Relaxed structures: W2Mo2S5Te3

Biaxial strain was applied to W2Mo2S5Te3 in the (010) plane. Positive strain is tensile. Indices refer to the conventional cell of the ordered crystal (Cm). The atoms and the rest of the lattice relaxed, so that the only stress is the imposed one.

W2Mo2S5Te3 (Cm), -1.5% biaxial strain in the (010) plane, relaxed in PBE+D3(BJ) (VASP):
{"group": "Cm", "cell": {"a": 15.621, "b": 3.298, "c": 11.071, "beta": 121.46}, "sites": [["Mo", "2a", 0.0128, 0.5, 0.2635], ["Mo", "2a", 0.4918, 0, 0.7454], ["S", "2a", 0.107, 0, 0.9054], ["S", "2a", 0.109, 0.5, 0.6681], ["S", "2a", 0.1255, 0, 0.433], ["S", "2a", 0.3938, 0.5, 0.2456], ["S", "2a", 0.3939, 0, 0.0141], ["Te", "2a", 0.1509, 0.5, 0.1866], ["Te", "2a", 0.3468, 0.5, 0.7297], ["Te", "2a", 0.3534, 0, 0.4666], ["W", "2a", 0.0014, 0, 0.4967], ["W", "2a", 0.0014, 0, 0.0019]]}

W2Mo2S5Te3 (Cm), -0.75% biaxial strain in the (010) plane, relaxed in PBE+D3(BJ) (VASP):
{"group": "Cm", "cell": {"a": 15.74, "b": 3.29, "c": 11.155, "beta": 121.46}, "sites": [["Mo", "2a", 0.0127, 0.5, 0.2634], ["Mo", "2a", 0.4918, 0, 0.745], ["S", "2a", 0.1061, 0, 0.9048], ["S", "2a", 0.1078, 0.5, 0.6669], ["S", "2a", 0.1245, 0, 0.4324], ["S", "2a", 0.3945, 0.5, 0.2462], ["S", "2a", 0.3952, 0, 0.015], ["Te", "2a", 0.1501, 0.5, 0.1865], ["Te", "2a", 0.3482, 0.5, 0.731], ["Te", "2a", 0.3543, 0, 0.4674], ["W", "2a", 0.0011, 0, 0.496], ["W", "2a", 0.0017, 0, 0.0019]]}

W2Mo2S5Te3 (Cm), +0.75% biaxial strain in the (010) plane, relaxed in PBE+D3(BJ) (VASP):
{"group": "Cm", "cell": {"a": 15.977, "b": 3.278, "c": 11.324, "beta": 121.46}, "sites": [["Mo", "2a", 0.0125, 0.5, 0.2633], ["Mo", "2a", 0.4916, 0, 0.7444], ["S", "2a", 0.104, 0, 0.9033], ["S", "2a", 0.1053, 0.5, 0.6645], ["S", "2a", 0.1223, 0, 0.4312], ["S", "2a", 0.3959, 0.5, 0.2476], ["S", "2a", 0.3979, 0, 0.0168], ["Te", "2a", 0.1482, 0.5, 0.1863], ["Te", "2a", 0.351, 0.5, 0.7335], ["Te", "2a", 0.3561, 0, 0.4691], ["W", "2a", 0.0005, 0, 0.4947], ["W", "2a", 0.0024, 0, 0.0019]]}

W2Mo2S5Te3 (Cm), +1.5% biaxial strain in the (010) plane, relaxed in PBE+D3(BJ) (VASP):
{"group": "Cm", "cell": {"a": 16.096, "b": 3.273, "c": 11.408, "beta": 121.46}, "sites": [["Mo", "2a", 0.0124, 0.5, 0.2633], ["Mo", "2a", 0.4916, 0, 0.7441], ["S", "2a", 0.103, 0, 0.9027], ["S", "2a", 0.1041, 0.5, 0.6633], ["S", "2a", 0.1212, 0, 0.4305], ["S", "2a", 0.3966, 0.5, 0.2482], ["S", "2a", 0.3992, 0, 0.0177], ["Te", "2a", 0.1472, 0.5, 0.1861], ["Te", "2a", 0.3523, 0.5, 0.7347], ["Te", "2a", 0.3571, 0, 0.4699], ["W", "2a", 0.0002, 0, 0.4941], ["W", "2a", 0.0027, 0, 0.0019]]}

W2Mo2S5Te3 (Cm), +1.5% biaxial strain in the (010) plane, other dimensions held, relaxed in PBE+D3(BJ) (VASP):
{"group": "Cm", "cell": {"a": 16.096, "b": 3.284, "c": 11.408, "beta": 121.46}, "sites": [["Mo", "2a", 0.0124, 0.5, 0.2634], ["Mo", "2a", 0.4915, 0, 0.7441], ["S", "2a", 0.1029, 0, 0.9025], ["S", "2a", 0.1039, 0.5, 0.6631], ["S", "2a", 0.1211, 0, 0.4304], ["S", "2a", 0.3968, 0.5, 0.2483], ["S", "2a", 0.3994, 0, 0.0178], ["Te", "2a", 0.1471, 0.5, 0.186], ["Te", "2a", 0.3525, 0.5, 0.7348], ["Te", "2a", 0.3572, 0, 0.4699], ["W", "2a", 0.0002, 0, 0.4941], ["W", "2a", 0.0027, 0, 0.002]]}
